Relaxed structures: VCuZn6

One point defect at a time was put into VCuZn6: V vacancy; Zn-on-V antisite; V-on-Zn antisite (next to 2 Cu, 2 V and 8 Zn). The perfect cell has 32 atoms. Its lattice was held, and the atoms relaxed.

VCuZn6 (P4/mmm), relaxed in r2SCAN:
{"group": "P4/mmm", "cell": {"a": 3.957, "c": 6.844}, "sites": [["Cu", "1b", 0, 0, 0.5], ["V", "1a", 0, 0, 0], ["Zn", "1c", 0.5, 0.5, 0], ["Zn", "1d", 0.5, 0.5, 0.5], ["Zn", "4i", 0, 0.5, 0.2559]]}

VCuZn6 (P4/mmm), relaxed in PBEsol:
{"group": "P4/mmm", "cell": {"a": 3.925, "c": 6.865}, "sites": [["Cu", "1b", 0, 0, 0.5], ["V", "1a", 0, 0, 0], ["Zn", "1c", 0.5, 0.5, 0], ["Zn", "1d", 0.5, 0.5, 0.5], ["Zn", "4i", 0, 0.5, 0.2553]]}

A neutral V vacancy in VCuZn6 (P4/mmm), 32-atom cell, spin-polarized, relaxed in r2SCAN (doubtful):
{"group": "I4/mmm", "cell": {"a": 7.915, "c": 13.689}, "sites": [["Cu", "4d", 0, 0.5, 0.25], ["Cu", "4e", 0, 0, 0.2531], ["V", "2b", 0, 0, 0.5], ["V", "4c", 0, 0.5, 0], ["Zn", "8f", 0.25, 0.25, 0.25], ["Zn", "8h", 0.2493, 0.2493, 0], ["Zn", "16n", 0, 0.2433, 0.1265], ["Zn", "16n", 0, 0.2525, 0.3714]]}

A neutral V vacancy in VCuZn6 (P4/mmm), 32-atom cell, spin-polarized, relaxed in PBEsol:
{"group": "I4/mmm", "cell": {"a": 7.849, "c": 13.73}, "sites": [["Cu", "4d", 0, 0.5, 0.25], ["Cu", "4e", 0, 0, 0.2528], ["V", "2b", 0, 0, 0.5], ["V", "4c", 0, 0.5, 0], ["Zn", "8f", 0.25, 0.25, 0.25], ["Zn", "8h", 0.2491, 0.2491, 0.5], ["Zn", "16n", 0, 0.2438, 0.1252], ["Zn", "16n", 0, 0.252, 0.3729]]}

A neutral Zn-on-V antisite in VCuZn6 (P4/mmm), 32-atom cell, spin-polarized, relaxed in r2SCAN (doubtful):
{"group": "I4/mmm", "cell": {"a": 7.915, "c": 13.689}, "sites": [["Cu", "4d", 0, 0.5, 0.25], ["Cu", "4e", 0, 0, 0.2587], ["V", "2b", 0, 0, 0.5], ["V", "4c", 0, 0.5, 0], ["Zn", "2a", 0, 0, 0], ["Zn", "8f", 0.25, 0.25, 0.25], ["Zn", "8h", 0.2495, 0.2495, 0], ["Zn", "16n", 0, 0.2477, 0.1312], ["Zn", "16n", 0, 0.2536, 0.3727]]}

A neutral Zn-on-V antisite in VCuZn6 (P4/mmm), 32-atom cell, spin-polarized, relaxed in PBEsol:
{"group": "I4/mmm", "cell": {"a": 7.849, "c": 13.73}, "sites": [["Cu", "4d", 0, 0.5, 0.25], ["Cu", "4e", 0, 0, 0.2578], ["V", "2b", 0, 0, 0.5], ["V", "4c", 0, 0.5, 0], ["Zn", "2a", 0, 0, 0], ["Zn", "8f", 0.25, 0.25, 0.25], ["Zn", "8h", 0.2492, 0.2492, 0.5], ["Zn", "16n", 0, 0.2486, 0.1305], ["Zn", "16n", 0, 0.2528, 0.3739]]}

A neutral V-on-Zn antisite (next to 2 Cu, 2 V and 8 Zn) in VCuZn6 (P4/mmm), 32-atom cell, relaxed in r2SCAN:
32
Lattice="0 7.915 0 -7.915 0 0 3.9575 3.9575 6.8444" pbc="T T T"
V 0 0.074 0.037
V 0 3.883 0.037
Zn -5.936 5.936 0.011
Zn -1.979 5.936 0.011
Zn -3.957 1.979 1.748
V 0 1.979 1.679
Zn -3.957 5.936 1.733
Zn 0 5.936 1.747
Zn -5.955 3.923 1.768
Zn -1.96 3.923 1.768
Zn -5.955 7.949 1.768
Zn -1.96 7.949 1.768
Zn -5.951 1.979 3.391
Zn -1.964 1.979 3.391
Cu -3.957 3.99 3.421
Zn -5.929 5.936 3.428
Zn -1.986 5.936 3.428
Cu -3.957 7.883 3.421
Cu 0 3.99 3.455
Cu 0 7.883 3.455
Zn -1.982 3.938 5.091
Zn 1.982 3.938 5.091
Zn -3.957 5.936 5.092
Zn 0 5.936 5.117
Zn -1.982 7.934 5.091
Zn 1.982 7.934 5.091
Zn -3.957 9.894 5.066
Zn 0 9.894 5.056
Zn -1.958 5.936 6.835
Zn 1.958 5.936 6.835
V 0 7.932 6.841
V 0 11.856 6.841

A neutral V-on-Zn antisite (next to 2 Cu, 2 V and 8 Zn) in VCuZn6 (P4/mmm), 32-atom cell, relaxed in PBEsol:
32
Lattice="0 7.849 0 -7.849 0 0 3.9245 3.9245 6.8649" pbc="T T T"
V 0 0.116 0.04
V 0 3.808 0.04
Zn -5.891 5.887 0.02
Zn -1.958 5.887 0.02
V 0 1.962 1.685
Zn -3.924 5.887 1.742
Zn 0 5.887 1.738
Zn -3.925 1.962 1.753
Zn -5.908 3.884 1.77
Zn -1.941 3.884 1.77
Zn -5.908 7.889 1.77
Zn -1.941 7.889 1.77
Zn -1.948 1.962 3.409
Zn 1.948 1.962 3.409
Cu -3.925 3.946 3.419
Zn -1.957 5.887 3.428
Zn 1.957 5.887 3.428
Cu -3.925 7.828 3.419
Cu 0 3.96 3.479
Cu 0 7.813 3.479
Zn -1.97 3.905 5.112
Zn 1.97 3.905 5.112
Zn -3.925 5.887 5.067
Zn 0 5.887 5.138
Zn -1.97 7.868 5.112
Zn 1.97 7.868 5.112
Zn -3.925 9.811 5.097
Zn 0 9.811 5.082
Zn -1.937 5.887 6.846
Zn 1.937 5.887 6.846
V 0 7.862 6.863
V 0 11.76 6.863
